Relaxed structures: SrCu2O2

In SrCu2O2, every Cu atom was replaced by Li or Au. Each began in the structure of SrCu2O2, and the atoms and the lattice relaxed within its symmetry.

SrAu2O2 (I41/amd), unstable to distortion according to a learned potential, relaxed in PBEsol (Quantum ESPRESSO):
{"group": "I4_1/amd", "origin": 2, "cell": {"a": 5.76, "c": 10.27}, "sites": [["Au", "8c", 0, 0, 0], ["O", "8e", 0, 0.25, 0.1403], ["Sr", "4b", 0, 0.25, 0.375]]}
